Relaxed structures: Na2PbGeSe4

In Na2PbGeSe4, a fraction x of the Se atoms was replaced by Te. Every composition used one cell of 8 atoms with 4 of these sites, and the atoms and the lattice relaxed.

Na2PbGeSe4 (Cm), relaxed in r2SCAN+rVV10 (our DFT code):
{"group": "Cm", "cell": {"a": 7.527, "b": 10.15, "c": 6.224, "beta": 123.63}, "sites": [["Ge", "2a", 0.2824, 0, 0.5396], ["Na", "4b", 0.4983, 0.2671, 0.0011], ["Pb", "2a", 0.2532, 0.5, 0.4617], ["Se", "2a", 0.1433, 0.5, 0.9113], ["Se", "2a", 0.2763, 0, 0.1567], ["Se", "4b", 0.0963, 0.1907, 0.5292]]}

Na2PbGeSe4 (Cm), relaxed in LDA (CP2K):
{"group": "Cm", "cell": {"a": 7.409, "b": 10.036, "c": 6.108, "beta": 123.63}, "sites": [["Ge", "2a", 0.2808, 0, 0.5419], ["Na", "4b", 0.0028, 0.2327, 0.9999], ["Pb", "2a", 0.2509, 0.5, 0.4607], ["Se", "2a", 0.1474, 0.5, 0.9147], ["Se", "2a", 0.2775, 0, 0.1557], ["Se", "4b", 0.0911, 0.1919, 0.5287]]}

Na2PbGeTeSe3 (Cm), relaxed in PBEsol (our DFT code):
{"group": "Cm", "cell": {"a": 7.509, "b": 10.154, "c": 6.411, "beta": 121.8}, "sites": [["Ge", "2a", 0.2755, 0, 0.5193], ["Na", "4b", 0.4867, 0.266, 0.0104], ["Pb", "2a", 0.259, 0.5, 0.4671], ["Se", "2a", 0.2832, 0, 0.1547], ["Se", "4b", 0.0972, 0.1904, 0.5298], ["Te", "2a", 0.159, 0.5, 0.9086]]}

Na2PbGeTeSe3 (Cm), relaxed in r2SCAN+rVV10 (our DFT code):
{"group": "Cm", "cell": {"a": 7.596, "b": 10.129, "c": 6.468, "beta": 122.27}, "sites": [["Ge", "2a", 0.2783, 0, 0.5184], ["Na", "4b", 0.4799, 0.2653, 0.0114], ["Pb", "2a", 0.2624, 0.5, 0.4667], ["Se", "2a", 0.2825, 0, 0.1564], ["Se", "4b", 0.1019, 0.1895, 0.5282], ["Te", "2a", 0.1576, 0.5, 0.9094]]}

Na2PbGeTe2Se2 (Fmm2), relaxed in PBEsol (our DFT code):
{"group": "Fmm2", "cell": {"a": 10.274, "b": 11.022, "c": 7.669}, "sites": [["Ge", "4a", 0, 0, 0.2401], ["Na", "8b", 0.25, 0.25, 0.296], ["Pb", "4a", 0, 0, 0.7198], ["Se", "8d", 0.189, 0, 0.4198], ["Te", "8c", 0, 0.1944, 0.0471]]}

Na2PbGeTe2Se2 (Fmm2), relaxed in r2SCAN+rVV10 (our DFT code):
{"group": "Fmm2", "cell": {"a": 10.224, "b": 11.107, "c": 7.777}, "sites": [["Ge", "4a", 0, 0, 0.2363], ["Na", "8b", 0.25, 0.25, 0.3045], ["Pb", "4a", 0, 0, 0.7136], ["Se", "8d", 0.1882, 0, 0.414], ["Te", "8c", 0, 0.1935, 0.0494]]}

Na2PbGeTe2Se2 (Fmm2), relaxed in LDA (CP2K):
{"group": "Fmm2", "cell": {"a": 10.125, "b": 10.919, "c": 7.618}, "sites": [["Ge", "4a", 0, 0, 0.2397], ["Na", "8b", 0.25, 0.25, 0.2975], ["Pb", "4a", 0, 0, 0.7168], ["Se", "8d", 0.1893, 0, 0.4203], ["Te", "8c", 0, 0.1947, 0.0468]]}

Na2PbGeTe3Se (Cm), relaxed in PBEsol (our DFT code):
{"group": "Cm", "cell": {"a": 7.707, "b": 10.997, "c": 6.473, "beta": 123.09}, "sites": [["Ge", "2a", 0.2705, 0, 0.5287], ["Na", "4b", 0.0313, 0.2278, 0.0063], ["Pb", "2a", 0.231, 0.5, 0.4534], ["Se", "2a", 0.2714, 0, 0.1622], ["Te", "2a", 0.1541, 0.5, 0.9131], ["Te", "4b", 0.0775, 0.1942, 0.5301]]}

Na2PbGeTe3Se (Cm), relaxed in r2SCAN+rVV10 (our DFT code):
{"group": "Cm", "cell": {"a": 7.813, "b": 11.151, "c": 6.502, "beta": 123.89}, "sites": [["Ge", "2a", 0.2663, 0, 0.5296], ["Na", "4b", 0.0385, 0.2268, 0.0054], ["Pb", "2a", 0.2292, 0.5, 0.4494], ["Se", "2a", 0.2684, 0, 0.1673], ["Te", "2a", 0.1474, 0.5, 0.9144], ["Te", "4b", 0.078, 0.1922, 0.5293]]}

Na2PbGeTe4 (I-42m), relaxed in PBEsol (our DFT code):
{"group": "I-42m", "cell": {"a": 7.857, "c": 7.701}, "sites": [["Ge", "2b", 0, 0, 0.5], ["Na", "4c", 0, 0.5, 0], ["Pb", "2a", 0, 0, 0], ["Te", "8i", 0.1931, 0.1931, 0.6947]]}

Na2PbGeTe4 (I-42m), relaxed in r2SCAN+rVV10 (our DFT code):
{"group": "I-42m", "cell": {"a": 7.922, "c": 7.776}, "sites": [["Ge", "2b", 0, 0, 0.5], ["Na", "4c", 0, 0.5, 0], ["Pb", "2a", 0, 0, 0], ["Te", "8i", 0.1907, 0.1907, 0.308]]}

Na2PbGeTe4 (I-42m), relaxed in LDA (CP2K):
{"group": "I-42m", "cell": {"a": 7.801, "c": 7.624}, "sites": [["Ge", "2b", 0, 0, 0.5], ["Na", "4c", 0, 0.5, 0], ["Pb", "2a", 0, 0, 0], ["Te", "8i", 0.1928, 0.1928, 0.6961]]}
